Relaxed structures: Y2PdZnO6

In Y2PdZnO6, every Pd atom was replaced by Ni or Pt. Each began in the structure of Y2PdZnO6, and the atoms and the lattice relaxed within its symmetry.

Y2PdZnO6 (R-3), relaxed in HSE06 (VASP):
{"group": "R-3", "cell": {"a": 5.559, "c": 13.183}, "sites": [["O", "18f", 0.024, 0.4074, 0.2551], ["Pd", "3b", 0, 0, 0.5], ["Y", "6c", 0, 0, 0.27], ["Zn", "3a", 0, 0, 0]]}

Y2NiZnO6 (R-3), relaxed in PBEsol (VASP):
{"group": "R-3", "cell": {"a": 5.438, "c": 12.441}, "sites": [["Ni", "3b", 0, 0, 0.5], ["O", "18f", 0.0236, 0.42, 0.2513], ["Y", "6c", 0, 0, 0.2589], ["Zn", "3a", 0, 0, 0]]}

Y2PtZnO6 (R-3), relaxed in PBEsol (VASP):
{"group": "R-3", "cell": {"a": 5.588, "c": 13.117}, "sites": [["O", "18f", 0.0199, 0.4028, 0.2561], ["Pt", "3b", 0, 0, 0.5], ["Y", "6c", 0, 0, 0.2695], ["Zn", "3a", 0, 0, 0]]}

Y2PtZnO6 (R-3), relaxed in r2SCAN (VASP):
{"group": "R-3", "cell": {"a": 5.61, "c": 13.097}, "sites": [["O", "18f", 0.0165, 0.4014, 0.2549], ["Pt", "3b", 0, 0, 0.5], ["Y", "6c", 0, 0, 0.2663], ["Zn", "3a", 0, 0, 0]]}

Y2NiZnO6 (R-3), held on the lattice of Y2PdZnO6, relaxed in HSE06 (VASP):
{"group": "R-3", "cell": {"a": 5.559, "c": 13.183}, "sites": [["Ni", "3b", 0, 0, 0.5], ["O", "18f", 0.0363, 0.4211, 0.2524], ["Y", "6c", 0, 0, 0.2714], ["Zn", "3a", 0, 0, 0]]}

Y2NiZnO6 (R-3), held on the lattice of Y2PdZnO6, relaxed in PBEsol (VASP):
{"group": "R-3", "cell": {"a": 5.563, "c": 12.939}, "sites": [["Ni", "3b", 0, 0, 0.5], ["O", "18f", 0.032, 0.4201, 0.2533], ["Y", "6c", 0, 0, 0.2685], ["Zn", "3a", 0, 0, 0]]}

Y2NiZnO6 (R-3), held on the lattice of Y2PdZnO6, relaxed in r2SCAN (VASP):
{"group": "R-3", "cell": {"a": 5.58, "c": 12.985}, "sites": [["Ni", "3b", 0, 0, 0.5], ["O", "18f", 0.0308, 0.4206, 0.2525], ["Y", "6c", 0, 0, 0.2668], ["Zn", "3a", 0, 0, 0]]}
